Monoclinic Sn3Se4 from first principles

The starting structure is a calculated one from the Alexandria database (agm003289819).

The geometry is from r2SCAN (VASP, 450 eV cutoff) under symmetry constraints. Values from PBEsol (VASP) and the machine-learned potential MACE-MPA-0 follow a separate relaxation.

Computing times, on virtual CPUs of a shared Intel Xeon server
Method | k-points | One run
r2SCAN (VASP) | 10×7×10 | not given
r2SCAN (GPAW) | 10×7×10 | 24 min on 8 CPUs
PBEsol (VASP) | 10×7×10 | not given
OFR2 (VASP) | 10×7×10 | not given
HSE06 (VASP) | 8×6×8 | not given
MACE-MPA-0 | n/a | under 1 s on 1 CPU
One run is the wall time to compute the 7-atom cell from scratch, at fixed geometry with those k-points, plus any analysis of its bands, orbitals and charges, which differs between methods. HSE06 (VASP) takes its exact exchange from every second k-point along each axis.

The density of states is a broadened average over interpolated bands, and can be 20% or more from the value at the Fermi level itself.

Method | Formation energy (eV/atom) | Volume per atom (Å³) | Bulk modulus (GPa) | Density of states at E_F (states/eV per atom)
r2SCAN | −0.377 | 28.03 | n/a | 0.38
PBEsol | −0.377 | 27.31 | n/a | 0.39
MACE-MPA-0 | −0.359 | 29.25 | 31 | n/a

It has no band gap in r2SCAN, and the states at the Fermi level are mainly Se p and Sn s. It has none in HSE06 either.

At 0 K, MACE-MPA-0 finds no imaginary vibration in a supercell of 14 atoms.

Monoclinic, C2/m (No. 12), with a = 15.497 Å, b = 4.029 Å, c = 6.997 Å, β = 116.1°
Se 4i (0.1258, 0, 0.452), 4i (0.3736, 0, 0.027)
Sn 2a (0, 0, 0), 4i (0.2646, 0, 0.278)